Relaxed structures: Hf3ZrS5Se3

One point defect at a time was put into Hf3ZrS5Se3: S vacancy (site 2 of 5); S vacancy (site 4 of 5). The perfect cell has 24 atoms. Its lattice was held, and the atoms relaxed.

A neutral S vacancy (site 2 of 5) in Hf3ZrS5Se3 (Pm), 24-atom cell, spin-polarized, relaxed in PBE+D3(BJ) (GPAW):
23
Lattice="-6.3227 -3.6562 -0.0017 6.3227 -3.6562 0.0017 0.0033 3.6562 11.762" pbc="T T T"
S -4.227 -3.678 1.322
S 2.096 -3.635 1.324
Se -1.044 -1.828 1.521
Se -1.058 -5.484 1.582
Se -5.251 -1.828 4.342
Se -2.125 -3.663 4.365
Se 1.079 -1.828 4.358
Se -2.125 0.007 4.365
Zr 0.002 -3.655 5.995
Hf -3.157 -1.828 6.003
Hf 3.164 -1.828 6.032
Zr 0.002 -0.002 5.995
S 2.119 -3.666 7.433
S -1.063 -1.828 7.419
S 5.27 -1.828 7.433
S 2.119 0.01 7.433
S 1.033 -1.828 10.23
S -2.089 -0.013 10.25
S 4.233 0.013 10.251
Hf -0.01 -3.612 11.697
Hf -3.11 -1.828 11.708
Hf 3.145 -1.828 11.666
Hf -0.01 -0.044 11.697

A neutral S vacancy (site 4 of 5) in Hf3ZrS5Se3 (Pm), 24-atom cell, spin-polarized, relaxed in PBE+D3(BJ) (GPAW):
23
Lattice="-6.3227 -3.6562 -0.0017 6.3227 -3.6562 0.0017 0.0033 3.6562 11.762" pbc="T T T"
S 2.146 -3.656 1.309
S -4.214 -3.656 1.416
Se -1.057 -5.496 1.517
Se -1.057 -1.816 1.517
Se -2.116 -3.656 4.352
Se -5.259 -1.835 4.354
Se 1.063 -1.822 4.355
Se -2.109 0 4.365
Zr 0.001 -3.656 5.998
Hf -3.159 -1.827 5.998
Hf 3.164 -1.829 6
Zr 0 0 6.025
S 2.124 -3.656 7.414
S -1.072 -1.838 7.434
S 5.25 -1.819 7.436
S 2.135 0 7.429
S 1.058 -1.849 10.23
S -2.12 0 10.247
S 1.058 1.849 10.23
Hf -3.209 -1.762 11.718
Hf -6.26 0 11.687
Hf 0.018 0 11.651
Hf -3.209 1.762 11.718
